La4S3Te3 (R3m)

La4S3Te3 was derived from Bi4S3Te3 (R3m) by replacing Bi by La.

Method
The geometry is from PBE+D3(BJ) (420 eV cutoff) under symmetry constraints. Single-point runs followed with the hybrid HSE06. Values from r2SCAN+rVV10 follow a separate relaxation.

Computing times, on virtual CPUs of a shared Intel Xeon (Granite Rapids) server
Method | k-points | One run
PBE+D3(BJ) | 6×6×6 | 3.5 min on 1 CPU
r2SCAN+rVV10 | 6×6×6 | 3.1 min on 1 CPU
HSE06 | 4×4×4 | 15 min on 2 CPUs
One run is the wall time to compute the 10-atom cell from scratch, at fixed geometry with those k-points, plus any analysis of its bands, orbitals and charges, which differs between methods.

Spin-orbit coupling is left out of the properties listed below, though the crystal holds Te. The formation energy's elemental references include the S8 molecule.

Structure
The crystal is trigonal (R3m). Its primitive cell in POSCAR format:
La4S3Te3
1.0
2.2054 3.8199 0
-2.2054 3.8199 0
0 -2.5466 19.2136
S Te La
3 3 4
Direct
0.996 0.996 0.988
0.5025 0.5025 0.5075
0.6135 0.6135 0.8405
0.1087 0.1087 0.3261
0.8959 0.8959 0.6876
0.3891 0.3891 0.1674
0.199 0.199 0.5969
0.6922 0.6922 0.0765
0.298 0.298 0.8939
0.8052 0.8052 0.4156

Properties
Band gap (eV): PBE+D3(BJ) gives 0.88, HSE06 gives 1.40, r2SCAN+rVV10 gives 1.19
Formation energy (eV/atom): PBE+D3(BJ) gives −1.754, r2SCAN+rVV10 gives −2.013
Volume per atom (Å³): PBE+D3(BJ) gives 32.37, r2SCAN+rVV10 gives 33.71
Bulk modulus (GPa): PBE+D3(BJ) gives 31

In PBE+D3(BJ) the gap is indirect; the valence edge is mainly Te p; the conduction edge is mainly La d and Te p. The machine-learned potential MACE-MPA-0+D3(BJ) has no result, as it relaxes the crystal to another structure.

Stability
At 0 K, PBE+D3(BJ) finds no imaginary vibration at the zone centre.